Relaxed structures: LuTaO4

Films of LuTaO4 with (010) faces were cut to different thicknesses. Each has the bulk's composition, and bare surfaces. Indices refer to the conventional cell of the ordered crystal (C2/c). The in-plane lattice was held at the bulk's, and all atoms relaxed.

LuTaO4 (C2/c), relaxed in PBE (Quantum ESPRESSO):
{"group": "C2/c", "cell": {"a": 6.921, "b": 10.853, "c": 5.029, "beta": 131.19}, "sites": [["Lu", "4e", 0, 0.3685, 0.25], ["O", "8f", 0.1636, 0.2109, 0.6614], ["O", "8f", 0.2481, 0.0323, 0.2202], ["Ta", "4e", 0, 0.1037, 0.75]]}

The (010) surface of LuTaO4 (C2/c), 5.4 Å film, relaxed in PBE (Quantum ESPRESSO):
12
Lattice="5.2322 0.0066 0 -0.4639 5.0089 0 0 0 17.7517" pbc="T T F"
O 1.213 0.249 6.556
O 3.787 2.262 6.556
Ta -0.116 1.252 7.393
Lu 2.268 3.76 7.569
O 0.771 2.563 8.41
O 3.765 4.957 8.41
O 3.388 2.566 9.341
O 1.149 4.954 9.341
Lu -0.348 3.757 10.183
Ta 2.5 1.256 10.359
O 3.829 0.253 11.196
O 1.171 2.258 11.196

The (010) surface of LuTaO4 (C2/c), 10.9 Å film, relaxed in PBE (Quantum ESPRESSO):
24
Lattice="5.2322 0.0066 0 -0.4639 5.0089 0 0 0 23.1924" pbc="T T F"
O 1.22 0.286 6.544
O 3.78 2.226 6.544
Ta -0.116 1.252 7.401
Lu 2.268 3.76 7.565
O 0.717 2.619 8.405
O 3.82 4.901 8.405
O 1.691 0.041 9.307
O 3.309 2.47 9.307
Lu -0.348 3.757 10.151
Ta 2.5 1.256 10.473
O 3.894 0.119 11.221
O 1.107 2.393 11.221
O 3.662 2.623 11.971
O 0.875 4.897 11.971
Ta 2.268 3.76 12.72
Lu -0.116 1.252 13.041
O 1.459 2.545 13.885
O 3.077 4.975 13.885
O 0.949 0.115 14.788
O 4.052 2.396 14.788
Lu 2.5 1.256 15.627
Ta -0.348 3.757 15.792
O 0.988 2.79 16.649
O 3.548 4.73 16.649

The (010) surface of LuTaO4 (C2/c), 16.3 Å film, relaxed in PBE (Quantum ESPRESSO):
36
Lattice="5.2322 0.0066 0 -0.4639 5.0089 0 0 0 28.6331" pbc="T T F"
O 1.22 0.286 6.547
O 3.781 2.225 6.547
Ta -0.116 1.252 7.405
Lu 2.268 3.76 7.572
O 0.716 2.618 8.412
O 3.821 4.902 8.412
O 1.695 0.039 9.308
O 3.305 2.472 9.308
Lu -0.348 3.757 10.157
Ta 2.5 1.256 10.474
O 3.895 0.128 11.232
O 1.105 2.383 11.232
O 3.669 2.641 11.96
O 0.867 4.879 11.96
Ta 2.268 3.76 12.723
Lu -0.116 1.252 13.031
O 3.475 0.016 13.883
O 1.525 2.495 13.883
O 0.859 0.013 14.75
O 4.141 2.498 14.75
Lu 2.5 1.256 15.602
Ta -0.348 3.757 15.91
O 1.053 2.637 16.673
O 3.484 4.883 16.673
O 1.279 0.125 17.401
O 3.721 2.386 17.401
Ta -0.116 1.252 18.159
Lu 2.268 3.76 18.476
O 4.311 0.043 19.325
O 0.689 2.468 19.325
O 3.332 2.622 20.221
O 1.205 4.898 20.221
Lu -0.348 3.757 21.061
Ta 2.5 1.256 21.228
O 3.836 0.289 22.086
O 1.165 2.222 22.086
